Relaxed structures: Sr4ScNbSe8

In Sr4ScNbSe8, every Sr atom was replaced by Ca or Ba. Each began in the structure of Sr4ScNbSe8, and the atoms and the lattice relaxed within its symmetry.

Ca4ScNbSe8 (C2/m), held on the lattice of Sr4ScNbSe8, relaxed in PBE (VASP):
{"group": "C2/m", "cell": {"a": 16.503, "b": 5.112, "c": 10.234, "beta": 107.77}, "sites": [["Ca", "4i", 0.147, 0.5, 0.8925], ["Ca", "4i", 0.1616, 0.5, 0.3296], ["Nb", "2c", 0, 0, 0.5], ["Sc", "2a", 0, 0, 0], ["Se", "2b", 0, 0.5, 0], ["Se", "2d", 0, 0.5, 0.5], ["Se", "4i", 0.0597, 0, 0.7729], ["Se", "4i", 0.1563, 0, 0.4907], ["Se", "4i", 0.179, 0, 0.1305]]}
